Nb5Mo4Ru (P4/mmm)

The starting structure is a calculated one from the Alexandria database (agm003639594).

Structure relaxed by r2SCAN in a DFT program. Also run on that structure: the hybrid HSE06. Relaxed separately: PBEsol and the machine-learned potential SevenNet-l3i5.

Computing times, on virtual CPUs of a shared AMD EPYC server
Method | k-points | One run
r2SCAN | 10×10×2 | 63 s on 1 CPU
PBEsol | 10×10×2 | 46 s on 1 CPU
HSE06 | 10×10×2 | 59 s on 6 CPUs
SevenNet-l3i5 | n/a | under 1 s on 1 CPU
One run is the wall time to compute the 10-atom cell from scratch, at fixed geometry with those k-points, plus any analysis of its bands, orbitals and charges, which differs between methods.

HSE06 tends to make a metal's bands too wide and its moments too large, so a GGA is often nearer to measurement. The density of states is a broadened average over interpolated bands, and can be 20% or more from the value at the Fermi level itself.

Property | r2SCAN | HSE06 | PBEsol | SevenNet-l3i5
Formation energy (eV/atom) | −0.185 | n/a | −0.161 | −0.164
Volume per atom (Å³) | 16.53 | n/a | 16.16 | 16.87
Bulk modulus (GPa) | n/a | n/a | 236 | 228
Density of states at E_F (states/eV per atom) | 0.54 | 0.44 | 0.58 | n/a
Shear modulus (GPa) | n/a | n/a | 90 | 41
Debye temperature from elasticity (K) | n/a | n/a | 401 | 274
Highest phonon at Γ (cm⁻¹) | n/a | n/a | 259 | 209

It has no band gap in r2SCAN, and the states at the Fermi level are mainly Mo d and Nb d. It has none in HSE06 either.

At 0 K, PBEsol finds no imaginary vibration at the zone centre.

data_Nb5Mo4Ru
_symmetry_space_group_name_H-M 'P4/mmm'
_symmetry_Int_Tables_number 123
_cell_length_a 3.207
_cell_length_b 3.207
_cell_length_c 16.07
_cell_angle_alpha 90
_cell_angle_beta 90
_cell_angle_gamma 90
loop_
_atom_site_label
_atom_site_fract_x
_atom_site_fract_y
_atom_site_fract_z
Nb1 0 0 0
Nb2 0 0 0.2017
Nb3 0 0 0.4
Mo1 0.5 0.5 0.1002
Mo2 0.5 0.5 0.3022
Ru1 0.5 0.5 0.5